Relaxed structures: Zn2SSe

In Zn2SSe, every Zn atom was replaced by Mg, Cd or Hg. Each began in the structure of Zn2SSe, and the atoms and the lattice relaxed within its symmetry.

Mg2SSe (Cm), relaxed in PBEsol (VASP):
{"group": "Cm", "cell": {"a": 14.998, "b": 4.123, "c": 7.134, "beta": 118.39}, "sites": [["Mg", "2a", 0.0081, 0.5, 0.8308], ["Mg", "2a", 0.251, 0.5, 0.4105], ["Mg", "2a", 0.2518, 0, 0.9246], ["Mg", "2a", 0.4952, 0.5, 0.3403], ["S", "2a", 0.0644, 0, 0.7298], ["S", "2a", 0.3079, 0.5, 0.1412], ["Se", "2a", 0.0574, 0.5, 0.2266], ["Se", "2a", 0.3142, 0, 0.6462]]}
